Relaxed structures: In5BAs6

In In5BAs6, a fraction x of the In atoms was replaced by Ga. Every composition used one cell of 12 atoms with 5 of these sites, and the atoms and the lattice relaxed.

In5BAs6 (Pm), unstable to distortion according to a learned potential, relaxed in LDA (GPAW):
{"group": "Pm", "cell": {"a": 7.125, "b": 4.101, "c": 10.082, "beta": 90.5}, "sites": [["As", "1a", 0.0113, 0, 0.9836], ["As", "1a", 0.2926, 0, 0.3596], ["As", "1a", 0.6582, 0, 0.6685], ["As", "1b", 0.1652, 0.5, 0.6257], ["As", "1b", 0.5004, 0.5, 0.0131], ["As", "1b", 0.8812, 0.5, 0.3433], ["B", "1b", 0.1582, 0.5, 0.4209], ["In", "1a", 0.0044, 0, 0.7287], ["In", "1a", 0.3275, 0, 0.1043], ["In", "1a", 0.6662, 0, 0.414], ["In", "1b", 0.4858, 0.5, 0.7545], ["In", "1b", 0.8493, 0.5, 0.0838]]}

In4GaBAs6 (Pm), relaxed in PBEsol (VASP):
{"group": "Pm", "cell": {"a": 7.14, "b": 4.089, "c": 10.069, "beta": 90.85}, "sites": [["As", "1a", 0.2903, 0, 0.3601], ["As", "1a", 0.6588, 0, 0.6637], ["As", "1a", 0.998, 0, 0.9955], ["As", "1b", 0.1612, 0.5, 0.6271], ["As", "1b", 0.518, 0.5, 0.0167], ["As", "1b", 0.8807, 0.5, 0.332], ["B", "1b", 0.1556, 0.5, 0.4194], ["Ga", "1b", 0.8519, 0.5, 0.0847], ["In", "1a", 0.0018, 0, 0.7363], ["In", "1a", 0.3306, 0, 0.1031], ["In", "1a", 0.6658, 0, 0.4071], ["In", "1b", 0.4872, 0.5, 0.7545]]}

In4GaBAs6 (Pm), relaxed in LDA (GPAW):
{"group": "Pm", "cell": {"a": 7.06, "b": 4.047, "c": 9.963, "beta": 90.79}, "sites": [["As", "1a", 0.291, 0, 0.3599], ["As", "1a", 0.659, 0, 0.664], ["As", "1a", 0.9987, 0, 0.9947], ["As", "1b", 0.1616, 0.5, 0.6275], ["As", "1b", 0.5163, 0.5, 0.0161], ["As", "1b", 0.8802, 0.5, 0.3328], ["B", "1b", 0.1563, 0.5, 0.4194], ["Ga", "1b", 0.8514, 0.5, 0.0846], ["In", "1a", 0.0022, 0, 0.7361], ["In", "1a", 0.3303, 0, 0.103], ["In", "1a", 0.6658, 0, 0.4074], ["In", "1b", 0.4871, 0.5, 0.7544]]}

In2Ga3BAs6 (Pm), relaxed in PBEsol (VASP):
{"group": "Pm", "cell": {"a": 6.949, "b": 3.994, "c": 9.839, "beta": 90.11}, "sites": [["As", "1a", 0.0228, 0, 0.9745], ["As", "1a", 0.3018, 0, 0.3528], ["As", "1a", 0.6746, 0, 0.6629], ["As", "1b", 0.1583, 0.5, 0.6319], ["As", "1b", 0.4846, 0.5, 0.0235], ["As", "1b", 0.8678, 0.5, 0.3479], ["B", "1b", 0.1594, 0.5, 0.4204], ["Ga", "1a", 0.0073, 0, 0.7263], ["Ga", "1a", 0.3206, 0, 0.1027], ["Ga", "1a", 0.6678, 0, 0.4163], ["In", "1b", 0.4881, 0.5, 0.7583], ["In", "1b", 0.8468, 0.5, 0.0825]]}

In2Ga3BAs6 (Pm), relaxed in LDA (GPAW):
{"group": "Pm", "cell": {"a": 6.887, "b": 3.962, "c": 9.756, "beta": 90.1}, "sites": [["As", "1a", 0.0215, 0, 0.9756], ["As", "1a", 0.3019, 0, 0.3532], ["As", "1a", 0.673, 0, 0.6633], ["As", "1b", 0.1588, 0.5, 0.6317], ["As", "1b", 0.4861, 0.5, 0.0223], ["As", "1b", 0.8683, 0.5, 0.3476], ["B", "1b", 0.1599, 0.5, 0.4203], ["Ga", "1a", 0.007, 0, 0.7267], ["Ga", "1a", 0.3213, 0, 0.1026], ["Ga", "1a", 0.6676, 0, 0.416], ["In", "1b", 0.4877, 0.5, 0.7578], ["In", "1b", 0.8469, 0.5, 0.0829]]}

InGa4BAs6 (Pm), relaxed in PBEsol (VASP):
{"group": "Pm", "cell": {"a": 6.861, "b": 3.946, "c": 9.701, "beta": 90.1}, "sites": [["As", "1a", 0.0199, 0, 0.9773], ["As", "1a", 0.3068, 0, 0.3501], ["As", "1a", 0.6617, 0, 0.6732], ["As", "1b", 0.1693, 0.5, 0.6358], ["As", "1b", 0.4822, 0.5, 0.0058], ["As", "1b", 0.8675, 0.5, 0.3529], ["B", "1b", 0.1654, 0.5, 0.4205], ["Ga", "1a", 0.0061, 0, 0.7283], ["Ga", "1a", 0.3249, 0, 0.0966], ["Ga", "1a", 0.6673, 0, 0.4229], ["Ga", "1b", 0.4894, 0.5, 0.7523], ["In", "1b", 0.8395, 0.5, 0.0842]]}

InGa4BAs6 (Pm), relaxed in LDA (GPAW):
{"group": "Pm", "cell": {"a": 6.809, "b": 3.92, "c": 9.632, "beta": 90.1}, "sites": [["As", "1a", 0.0186, 0, 0.9781], ["As", "1a", 0.3064, 0, 0.3507], ["As", "1a", 0.6614, 0, 0.673], ["As", "1b", 0.1689, 0.5, 0.6353], ["As", "1b", 0.4837, 0.5, 0.0062], ["As", "1b", 0.868, 0.5, 0.352], ["B", "1b", 0.1653, 0.5, 0.4205], ["Ga", "1a", 0.0061, 0, 0.7285], ["Ga", "1a", 0.3252, 0, 0.0969], ["Ga", "1a", 0.6674, 0, 0.4223], ["Ga", "1b", 0.489, 0.5, 0.7524], ["In", "1b", 0.8401, 0.5, 0.0841]]}

Ga5BAs6 (Pm), relaxed in r2SCAN (VASP) (doubtful: two programs disagree under PBEsol):
{"group": "Pm", "cell": {"a": 6.78, "b": 3.907, "c": 9.576, "beta": 90.26}, "sites": [["As", "1a", 0.0058, 0, 0.99], ["As", "1a", 0.3071, 0, 0.35], ["As", "1a", 0.6627, 0, 0.6688], ["As", "1b", 0.1652, 0.5, 0.6398], ["As", "1b", 0.4986, 0.5, 0.0085], ["As", "1b", 0.8645, 0.5, 0.3401], ["B", "1b", 0.1619, 0.5, 0.4201], ["Ga", "1a", 0.0031, 0, 0.7363], ["Ga", "1a", 0.3283, 0, 0.0955], ["Ga", "1a", 0.6681, 0, 0.4166], ["Ga", "1b", 0.492, 0.5, 0.7513], ["Ga", "1b", 0.8425, 0.5, 0.083]]}

Ga5BAs6 (Pm), relaxed in PBEsol (VASP) (doubtful: two programs disagree under PBEsol):
{"group": "Pm", "cell": {"a": 6.766, "b": 3.899, "c": 9.562, "beta": 90.23}, "sites": [["As", "1a", 0.0063, 0, 0.9894], ["As", "1a", 0.3057, 0, 0.3509], ["As", "1a", 0.6622, 0, 0.669], ["As", "1b", 0.1652, 0.5, 0.6386], ["As", "1b", 0.4986, 0.5, 0.0091], ["As", "1b", 0.866, 0.5, 0.3403], ["B", "1b", 0.1628, 0.5, 0.4195], ["Ga", "1a", 0.0035, 0, 0.7356], ["Ga", "1a", 0.3281, 0, 0.0963], ["Ga", "1a", 0.6678, 0, 0.4163], ["Ga", "1b", 0.4909, 0.5, 0.7519], ["Ga", "1b", 0.8428, 0.5, 0.0831]]}

Ga5BAs6 (Pm), relaxed in LDA (GPAW):
{"group": "Pm", "cell": {"a": 6.728, "b": 3.877, "c": 9.51, "beta": 90.24}, "sites": [["As", "1a", 0.0065, 0, 0.9892], ["As", "1a", 0.305, 0, 0.3514], ["As", "1a", 0.6621, 0, 0.6689], ["As", "1b", 0.1652, 0.5, 0.6378], ["As", "1b", 0.4987, 0.5, 0.0092], ["As", "1b", 0.8665, 0.5, 0.3406], ["B", "1b", 0.1626, 0.5, 0.4195], ["Ga", "1a", 0.0038, 0, 0.7354], ["Ga", "1a", 0.3283, 0, 0.0967], ["Ga", "1a", 0.6675, 0, 0.4161], ["Ga", "1b", 0.4905, 0.5, 0.7519], ["Ga", "1b", 0.8431, 0.5, 0.0833]]}
